Relaxed structures: Sn2S3Te

In Sn2S3Te, one S atom in 12 (site 2 of 3) was replaced by Cl or As. All runs used one cell of 24 atoms, in which the atoms and the lattice relaxed.

Sn2S3Te (P3m1), relaxed in r2SCAN+D3(BJ) (VASP):
{"group": "P3m1", "cell": {"a": 3.757, "c": 12.307}, "sites": [["S", "1a", 0, 0, 0.0017], ["S", "1b", "1/3", "2/3", 0.2344], ["S", "1c", "2/3", "1/3", 0.7617], ["Sn", "1b", "1/3", "2/3", 0.6451], ["Sn", "1c", "2/3", "1/3", 0.1174], ["Te", "1a", 0, 0, 0.4898]]}

Sn2S3Te (P3m1), relaxed in rev-vdW-DF2 (VASP):
{"group": "P3m1", "cell": {"a": 3.776, "c": 12.154}, "sites": [["S", "1a", 0, 0, 0.999], ["S", "1b", "1/3", "2/3", 0.7651], ["S", "1c", "2/3", "1/3", 0.2396], ["Sn", "1b", "1/3", "2/3", 0.1184], ["Sn", "1c", "2/3", "1/3", 0.6452], ["Te", "1a", 0, 0, 0.4827]]}

Sn2S3Te (P3m1), relaxed in optB88-vdW (CP2K):
{"group": "P3m1", "cell": {"a": 3.867, "c": 12.04}, "sites": [["S", "1a", 0, 0, 0.9952], ["S", "1b", "1/3", "2/3", 0.2394], ["S", "1c", "2/3", "1/3", 0.7684], ["Sn", "1b", "1/3", "2/3", 0.6467], ["Sn", "1c", "2/3", "1/3", 0.116], ["Te", "1a", 0, 0, 0.4843]]}

Cl substituting for S (site 2 of 3) in Sn2S3Te (P3m1), 1 in 12, relaxed in r2SCAN+D3(BJ) (VASP):
{"group": "P3m1", "cell": {"a": 7.57, "c": 12.311}, "sites": [["Cl", "1a", 0, 0, 0.2408], ["S", "1b", "1/3", "2/3", 0.9907], ["S", "1c", "2/3", "1/3", 0.7629], ["S", "3d", 0.0041, 0.5021, 0.234], ["S", "3d", 0.1662, 0.3324, 0.7622], ["S", "3d", 0.3303, 0.1652, 0.0033], ["Sn", "1a", 0, 0, 0.6456], ["Sn", "1c", "2/3", "1/3", 0.1205], ["Sn", "3d", 0.0001, 0.5, 0.6463], ["Sn", "3d", 0.1736, 0.3473, 0.1103], ["Te", "1b", "1/3", "2/3", 0.4933], ["Te", "3d", 0.3338, 0.1669, 0.4927]]}

Cl substituting for S (site 2 of 3) in Sn2S3Te (P3m1), 1 in 12, relaxed in rev-vdW-DF2 (VASP):
{"group": "P3m1", "cell": {"a": 7.61, "c": 12.143}, "sites": [["Cl", "1a", 0, 0, 0.2455], ["S", "1b", "1/3", "2/3", 0.9876], ["S", "1c", "2/3", "1/3", 0.767], ["S", "3d", 0.003, 0.5015, 0.2394], ["S", "3d", 0.1661, 0.3322, 0.7659], ["S", "3d", 0.3321, 0.1661, 0.9999], ["Sn", "1a", 0, 0, 0.6454], ["Sn", "1c", "2/3", "1/3", 0.1216], ["Sn", "3d", 0, 0.5, 0.6468], ["Sn", "3d", 0.1736, 0.3471, 0.111], ["Te", "1b", "1/3", "2/3", 0.4865], ["Te", "3d", 0.3346, 0.1673, 0.4857]]}

Cl substituting for S (site 2 of 3) in Sn2S3Te (P3m1), 1 in 12, relaxed in optB88-vdW (CP2K):
{"group": "P3m1", "cell": {"a": 7.803, "c": 11.983}, "sites": [["Cl", "1a", 0, 0, 0.2488], ["S", "1b", "1/3", "2/3", 0.984], ["S", "1c", "2/3", "1/3", 0.7708], ["S", "3d", 0.0005, 0.5002, 0.2404], ["S", "3d", 0.1661, 0.3323, 0.7691], ["S", "3d", 0.3347, 0.1674, 0.9957], ["Sn", "1a", 0, 0, 0.6462], ["Sn", "1c", "2/3", "1/3", 0.1202], ["Sn", "3d", 0.1734, 0.3468, 0.1084], ["Sn", "3d", 0.5001, 0.0001, 0.6478], ["Te", "1b", "1/3", "2/3", 0.4868], ["Te", "3d", 0.335, 0.1675, 0.4864]]}

As substituting for S (site 2 of 3) in Sn2S3Te (P3m1), 1 in 12, relaxed in r2SCAN+D3(BJ) (VASP):
{"group": "P3m1", "cell": {"a": 7.53, "c": 12.065}, "sites": [["As", "1a", 0, 0, 0.2531], ["S", "1b", "1/3", "2/3", 0.0056], ["S", "1c", "2/3", "1/3", 0.766], ["S", "3d", 0.1652, 0.3303, 0.7619], ["S", "3d", 0.3364, 0.1682, 0.9965], ["S", "3d", 0.5025, 0.0049, 0.2362], ["Sn", "1a", 0, 0, 0.6399], ["Sn", "1c", "2/3", "1/3", 0.1137], ["Sn", "3d", 0.1645, 0.329, 0.1208], ["Sn", "3d", 0.5005, 0.0011, 0.6467], ["Te", "1b", "1/3", "2/3", 0.4861], ["Te", "3d", 0.3401, 0.17, 0.4831]]}

As substituting for S (site 2 of 3) in Sn2S3Te (P3m1), 1 in 12, relaxed in rev-vdW-DF2 (VASP):
{"group": "P3m1", "cell": {"a": 7.571, "c": 11.92}, "sites": [["As", "1a", 0, 0, 0.2645], ["S", "1b", "1/3", "2/3", 0.0038], ["S", "1c", "2/3", "1/3", 0.771], ["S", "3d", 0.1638, 0.3275, 0.7644], ["S", "3d", 0.3351, 0.1675, 0.9951], ["S", "3d", 0.5026, 0.0052, 0.2418], ["Sn", "1a", 0, 0, 0.6361], ["Sn", "1c", "2/3", "1/3", 0.1149], ["Sn", "3d", 0.1648, 0.3296, 0.1228], ["Sn", "3d", 0.5004, 0.0009, 0.6475], ["Te", "1b", "1/3", "2/3", 0.4776], ["Te", "3d", 0.345, 0.1725, 0.4724]]}

As substituting for S (site 2 of 3) in Sn2S3Te (P3m1), 1 in 12, relaxed in optB88-vdW (CP2K):
{"group": "P3m1", "cell": {"a": 7.773, "c": 11.836}, "sites": [["As", "1a", 0, 0, 0.2575], ["S", "1b", "1/3", "2/3", 0.9995], ["S", "1c", "2/3", "1/3", 0.772], ["S", "3d", 0.1653, 0.3307, 0.7691], ["S", "3d", 0.337, 0.1685, 0.9901], ["S", "3d", 0.5027, 0.0055, 0.2399], ["Sn", "1a", 0, 0, 0.6421], ["Sn", "1c", "2/3", "1/3", 0.1109], ["Sn", "3d", 0.0008, 0.5004, 0.649], ["Sn", "3d", 0.1651, 0.3301, 0.1197], ["Te", "1b", "1/3", "2/3", 0.4808], ["Te", "3d", 0.3392, 0.1696, 0.478]]}
